Relaxed structures: FeSO4

Superlattices of FeSO4 and MgSO4 were built with (001) interfaces. Each has n planes of Fe and then n of Mg, and n was varied. Indices refer to the conventional cell of the ordered crystal (Cmcm). Each stands free: its atoms and lattice relaxed, so the two kinds of layer share one in-plane lattice. The two pure crystals are given unstrained, in the same structure.

FeSO4 (Cmcm), spin-polarized, relaxed in PBE (VASP):
{"group": "Cmcm", "cell": {"a": 5.299, "b": 8.105, "c": 6.717}, "sites": [["Fe", "4a", 0, 0, 0], ["O", "8f", 0, 0.2423, 0.0671], ["O", "8g", 0.2326, 0.4507, 0.25], ["S", "4c", 0, 0.3436, 0.25]]}

MgSO4 (Cmcm), relaxed in PBE (VASP):
{"group": "Cmcm", "cell": {"a": 5.216, "b": 8.005, "c": 6.599}, "sites": [["Mg", "4a", 0, 0, 0], ["O", "8f", 0, 0.247, 0.0649], ["O", "8g", 0.2349, 0.4588, 0.25], ["S", "4c", 0, 0.3481, 0.25]]}
